Relaxed structures: NiH

One point defect at a time was put into NiH: H vacancy; B interstitial. The perfect cell has 32 atoms. Its lattice was held, and the atoms relaxed.

NiH (Fm-3m), relaxed in RPBE (SIESTA):
{"group": "Fm-3m", "cell": {"a": 3.757}, "sites": [["H", "4b", 0, 0, 0.5], ["Ni", "4a", 0, 0, 0]]}

A neutral H vacancy in NiH (Fm-3m), 32-atom cell, relaxed in PBEsol (VASP):
{"group": "Im-3m", "cell": {"a": 7.342}, "sites": [["H", "6b", 0, 0, 0.5], ["H", "24h", 0, 0.2483, 0.2483], ["Ni", "8c", 0.25, 0.25, 0.25], ["Ni", "12d", 0, 0.25, 0.5], ["Ni", "12e", 0, 0, 0.2479]]}

A neutral H vacancy in NiH (Fm-3m), 32-atom cell, relaxed in RPBE (SIESTA):
{"group": "Im-3m", "cell": {"a": 7.514}, "sites": [["H", "6b", 0, 0, 0.5], ["H", "24h", 0, 0.2485, 0.2485], ["Ni", "8c", 0.25, 0.25, 0.25], ["Ni", "12d", 0, 0.25, 0.5], ["Ni", "12e", 0, 0, 0.2479]]}

A neutral B interstitial in NiH (Fm-3m), 32-atom cell, relaxed in PBEsol (VASP):
{"group": "R3m", "cell": {"a": 10.383, "c": 6.358}, "sites": [["B", "3a", 0, 0, 0.025], ["H", "3a", 0, 0, 0.752], ["H", "9b", 0.098, 0.1961, 0.6682], ["H", "9b", 0.168, 0.336, 0.3472], ["H", "9b", 0.1717, 0.0858, 0.3592], ["H", "18c", 0.0023, 0.2568, 0.0162], ["Ni", "3a", 0, 0, 0.4983], ["Ni", "9b", 0.0875, 0.175, 0.1848], ["Ni", "9b", 0.1672, 0.3345, 0.8511], ["Ni", "9b", 0.174, 0.087, 0.8493], ["Ni", "18c", 0, 0.2495, 0.5163]]}

A neutral B interstitial in NiH (Fm-3m), 32-atom cell, relaxed in RPBE (SIESTA):
{"group": "R3m", "cell": {"a": 10.626, "c": 6.507}, "sites": [["B", "3a", 0, 0, 0.0262], ["H", "3a", 0, 0, 0.7484], ["H", "9b", 0.1, 0.2, 0.6686], ["H", "9b", 0.1684, 0.3368, 0.3467], ["H", "9b", 0.1719, 0.086, 0.3622], ["H", "18c", 0.0035, 0.2579, 0.0168], ["Ni", "3a", 0, 0, 0.4959], ["Ni", "9b", 0.0877, 0.1754, 0.1832], ["Ni", "9b", 0.1677, 0.3353, 0.8507], ["Ni", "9b", 0.1726, 0.0863, 0.8497], ["Ni", "18c", 0.0006, 0.2495, 0.5159]]}
